HgMg3S2Te2 (R3m)

This crystal was modelled from CdZn3S2Te2 (R3m; itself made from ZnTe by substitution) by replacing Cd by Mg, then replacing Mg by Hg, then replacing Zn by Mg.

Quantum ESPRESSO relaxed the cell in PBEsol, with GBRV 1.5 ultrasoft PBEsol pseudopotentials, cutoffs of 45 Ry for the orbitals and 360 Ry for the density, and Gaussian smearing of 0.1 eV. That geometry also served for the hybrid HSE06 (VASP). A copy was also relaxed with the machine-learned potential MACE-MPA-0.

Computing times, on virtual CPUs of a shared Intel Xeon server
Method | k-points | One run
PBEsol (Quantum ESPRESSO) | 10×10×3 | 4.7 min on 8 CPUs
r2SCAN (VASP) | 10×10×3 | not given
r2SCANh (VASP) | 5×5×2 | not given
HSE06 (VASP) | 6×6×2 | not given
MACE-MPA-0 | n/a | under 1 s on 1 CPU
One run is the wall time to compute the 8-atom cell from scratch, at fixed geometry with those k-points, plus any analysis of its bands, orbitals and charges, which differs between methods. Semilocal runs correct the energies, forces and stresses of r2SCANh (VASP) for a coarse k-mesh, and a single run's time leaves them out.

Spin-orbit coupling is left out of the properties listed below, though the crystal holds Hg and Te. The formation energy's elemental references include the S8 molecule.

The crystal is trigonal (R3m). Its primitive cell in POSCAR format:
HgMg3S2Te2
1.0
2.1478 -3.7202 0
4.2957 0 0
-2.1477 1.24 14.0154
S Mg Hg Te
2 3 1 2
Direct
0.183 0.183 0.549
0.4433 0.4433 0.3299
0.8644 0.8644 0.5932
0.1249 0.1249 0.3746
0.3851 0.3851 0.1554
0.6262 0.6262 0.8787
0.9308 0.9308 0.7925
0.6922 0.6922 0.0767

At 0 K, MACE-MPA-0 finds no imaginary vibration in a supercell of 32 atoms.

Method | Band gap (eV) | Formation energy (eV/atom) | Volume per atom (Å³) | Bulk modulus (GPa)
PBEsol | 0.22 | −0.868 | 28.00 | n/a
HSE06 | 1.03 | n/a | n/a | n/a
MACE-MPA-0 | n/a | −0.887 | 29.38 | 42

The PBEsol gap is so narrow that the bands may be crossed or inverted. AK13 in the program VASP disagrees on the band gap, giving 1.68 eV.